Relaxed structures: Mo3Si

In Mo3Si, one Si atom in 8 was replaced by Nb or Rh. All runs used one cell of 32 atoms, in which the atoms and the lattice relaxed.

Mo3Si (Pm-3n), relaxed in r2SCAN+D3(BJ):
{"group": "Pm-3n", "cell": {"a": 4.863}, "sites": [["Mo", "6d", 0, 0.25, 0.5], ["Si", "2a", 0, 0, 0]]}

Nb substituting for Si in Mo3Si (Pm-3n), 1 in 8, relaxed in r2SCAN:
{"group": "Im-3", "cell": {"a": 9.828}, "sites": [["Mo", "24g", 0, 0.2476, 0.3744], ["Mo", "24g", 0, 0.2555, 0.1264], ["Nb", "2a", 0, 0, 0], ["Si", "6b", 0, 0, 0.5], ["Si", "8c", 0.25, 0.25, 0.25]]}

Nb substituting for Si in Mo3Si (Pm-3n), 1 in 8, relaxed in PBEsol:
{"group": "Im-3", "cell": {"a": 9.777}, "sites": [["Mo", "24g", 0, 0.2475, 0.3745], ["Mo", "24g", 0, 0.2552, 0.1263], ["Nb", "2a", 0, 0, 0], ["Si", "6b", 0, 0, 0.5], ["Si", "8c", 0.25, 0.25, 0.25]]}

Nb substituting for Si in Mo3Si (Pm-3n), 1 in 8, relaxed in r2SCAN+D3(BJ):
{"group": "Im-3", "cell": {"a": 9.784}, "sites": [["Mo", "24g", 0, 0.2476, 0.3744], ["Mo", "24g", 0, 0.2555, 0.1264], ["Nb", "2a", 0, 0, 0], ["Si", "6b", 0, 0, 0.5], ["Si", "8c", 0.25, 0.25, 0.25]]}

Nb substituting for Si in Mo3Si (Pm-3n), 1 in 8, relaxed in HSE06:
{"group": "Im-3", "cell": {"a": 9.782}, "sites": [["Mo", "24g", 0, 0.2476, 0.3743], ["Mo", "24g", 0, 0.2556, 0.1263], ["Nb", "2a", 0, 0, 0], ["Si", "6b", 0, 0, 0.5], ["Si", "8c", 0.25, 0.25, 0.25]]}

Rh substituting for Si in Mo3Si (Pm-3n), 1 in 8, relaxed in r2SCAN:
{"group": "Im-3", "cell": {"a": 9.789}, "sites": [["Mo", "24g", 0, 0.2494, 0.3748], ["Mo", "24g", 0, 0.252, 0.1261], ["Rh", "2a", 0, 0, 0], ["Si", "6b", 0, 0, 0.5], ["Si", "8c", 0.25, 0.25, 0.25]]}

Rh substituting for Si in Mo3Si (Pm-3n), 1 in 8, relaxed in PBEsol:
{"group": "Im-3", "cell": {"a": 9.741}, "sites": [["Mo", "24g", 0, 0.2492, 0.3748], ["Mo", "24g", 0, 0.2517, 0.1261], ["Rh", "2a", 0, 0, 0], ["Si", "6b", 0, 0, 0.5], ["Si", "8c", 0.25, 0.25, 0.25]]}

Rh substituting for Si in Mo3Si (Pm-3n), 1 in 8, relaxed in r2SCAN+D3(BJ):
{"group": "Im-3", "cell": {"a": 9.746}, "sites": [["Mo", "24g", 0, 0.2493, 0.3748], ["Mo", "24g", 0, 0.2521, 0.1261], ["Rh", "2a", 0, 0, 0], ["Si", "6b", 0, 0, 0.5], ["Si", "8c", 0.25, 0.25, 0.25]]}

Rh substituting for Si in Mo3Si (Pm-3n), 1 in 8, relaxed in HSE06:
{"group": "Im-3", "cell": {"a": 9.74}, "sites": [["Mo", "24g", 0, 0.2494, 0.3749], ["Mo", "24g", 0, 0.2519, 0.1261], ["Rh", "2a", 0, 0, 0], ["Si", "6b", 0, 0, 0.5], ["Si", "8c", 0.25, 0.25, 0.25]]}

Rh substituting for Si in Mo3Si (Pm-3n), 1 in 8, relaxed in HSEsol:
{"group": "Im-3", "cell": {"a": 9.686}, "sites": [["Mo", "24g", 0, 0.2494, 0.3749], ["Mo", "24g", 0, 0.2517, 0.1261], ["Rh", "2a", 0, 0, 0], ["Si", "6b", 0, 0, 0.5], ["Si", "8c", 0.25, 0.25, 0.25]]}
